Relaxed structures: ScGaN2

In ScGaN2, every Ga atom was replaced by Al or In. Each began in the structure of ScGaN2, and the atoms and the lattice relaxed within its symmetry.

ScInN2 (P4/mmm), held on the lattice of ScGaN2, relaxed in PBEsol (Quantum ESPRESSO):
{"group": "P4/mmm", "cell": {"a": 3.082, "c": 4.393}, "sites": [["In", "1d", 0.5, 0.5, 0.5], ["N", "1b", 0, 0, 0.5], ["N", "1c", 0.5, 0.5, 0], ["Sc", "1a", 0, 0, 0]]}
